Monoclinic Ge4Sb2BrI from first principles

This crystal was built from Ge4As2BrI (Cm; itself made from Ge2SeTe by substitution) by replacing As by Sb.

We optimised the atoms and lattice with plane-wave PBEsol in GPAW, keeping the symmetry. For comparison we relaxed it with the machine-learned potential PET-MAD-S 1.6.

Computing times, on virtual CPUs of a shared server
Method | k-points | One run
PBEsol (GPAW) | 9×9×5 | 2.5 min on 8 CPUs
rSCAN (GPAW) | 9×9×5 | 6.7 min on 8 CPUs
PET-MAD-S 1.6 | n/a | under 1 s on 1 CPU
One run is the wall time to compute the 8-atom cell from scratch, at fixed geometry with those k-points, plus any analysis of its bands, orbitals and charges, which differs between methods.

The formation energy's elemental references include the Br2 molecule and the I2 molecule.

The crystal is monoclinic (Cm). Its primitive cell in JSON:
{"lattice_angstrom": [[7.0836, -2.0706, -0.0185], [7.0836, 2.0706, -0.0185], [-1.3177, 0.0, 7.2098]], "species": ["Ge", "Ge", "Ge", "Ge", "Sb", "Sb", "Br", "I"], "fractional": [[0.8861, 0.8861, 0.5673], [0.6197, 0.6197, 0.8777], [0.3648, 0.3648, 0.18], [0.1224, 0.1224, 0.3704], [0.7457, 0.7457, 0.2484], [0.5066, 0.5066, 0.5027], [0.0102, 0.0102, 0.0033], [0.2445, 0.2445, 0.7503]]}

At 0 K, PET-MAD-S 1.6 finds no imaginary vibration in a supercell of 64 atoms.

Property | PBEsol | PET-MAD-S 1.6
Formation energy (eV/atom) | −0.053 | 0.060
Volume per atom (Å³) | 26.42 | 27.86
Bulk modulus (GPa) | n/a | 32

It has no band gap in PBEsol.